CuNiMn4O8 (F-43m)

CuNiMn4O8 was derived from CuMn2O4 (I41/amd) by replacing 50% of the Cu by Ni in an ordered pattern.

The geometry is from PBEsol (GPAW, 800 eV cutoff) under symmetry constraints. Single-point runs followed with LDA (VASP). Values from the machine-learned potential PET-OMat-S follow a separate relaxation.

Computing times, on virtual CPUs of a shared server
Method | k-points | Work | Runs | Total CPU time
LDA (VASP) | 7×7×7 | 2 cells of 14 atoms, fixed geometry | 11 | 58 min
rSCAN (VASP) | 7×7×7 | 2 cells of 14 atoms, fixed geometry | 14 | 3.6 h
PET-OMat-S | n/a | 2 cells of 14 atoms, relaxed, some with phonons | 25 | under 20 s
This crystal was computed as one of a series. A total includes any relaxation, mostly from another method's geometry, and further runs for band edges, spin states, other properties or references, whose cells and meshes can differ.

A machine-learned potential finds that this structure, once disturbed, distorts and gains at least 33 meV per atom. PBEsol often misses the gap of magnetic compounds like this one. The formation energy's elemental references include antiferromagnetic fcc Mn. The density of states is a broadened average over interpolated bands, and can be 20% or more from the value at the Fermi level itself. The spins were started parallel, and another order may lie lower.

data_CuNiMn4O8
_symmetry_space_group_name_H-M 'F-43m'
_symmetry_Int_Tables_number 216
_cell_length_a 8.153
_cell_length_b 8.153
_cell_length_c 8.153
_cell_angle_alpha 90
_cell_angle_beta 90
_cell_angle_gamma 90
loop_
_atom_site_label
_atom_site_fract_x
_atom_site_fract_y
_atom_site_fract_z
O1 0.1385 0.1385 0.3615
O2 0.1139 0.1139 0.8861
Mn1 0.1243 0.1243 0.1243
Ni1 0.25 0.25 0.75
Cu1 0 0 0.5

Property | Method and value
Formation energy (eV/atom) | PBEsol gives −1.389
Spin moment per atom (μB) | PBEsol gives 0.79, LDA gives 0.79
Volume per atom (Å³) | PBEsol gives 9.68, PET-OMat-S gives 11.11
Density of states within 0.4 eV of E_F (states/eV per atom) | PBEsol gives 0.49, LDA gives 0.55

It has no band gap in PBEsol, and the states at the Fermi level are mainly Mn d and Ni d. Local-orbital LDA in the program CP2K has no result, as it didn't converge within the allowed steps.

At 0 K, PET-OMat-S finds it unstable, with imaginary vibration at the zone centre (down to 430i cm⁻¹).